Relaxed structures: ZrTaGe2

Superlattices of ZrTaGe2 and ZrHfGe2 were built with (010) interfaces. Each has n planes of Ta and then n of Hf, and n was varied. Indices refer to the conventional cell of the ordered crystal (Pmmm). Each stands free: its atoms and lattice relaxed, so the two kinds of layer share one in-plane lattice. The two pure crystals are given unstrained, in the same structure.

Zr2HfTaGe4 (Pmmm), 2 + 2 superlattice, unstable to distortion according to a learned potential, relaxed in PBE (VASP):
{"group": "Pmmm", "cell": {"a": 3.889, "b": 4.991, "c": 15.377}, "sites": [["Ge", "1b", 0.5, 0, 0], ["Ge", "1d", 0.5, 0, 0.5], ["Ge", "1e", 0, 0.5, 0], ["Ge", "1g", 0, 0.5, 0.5], ["Ge", "2r", 0, 0.5, 0.2455], ["Ge", "2s", 0.5, 0, 0.2488], ["Hf", "2t", 0.5, 0.5, 0.3726], ["Ta", "2t", 0.5, 0.5, 0.1223], ["Zr", "2q", 0, 0, 0.1245], ["Zr", "2q", 0, 0, 0.374]]}
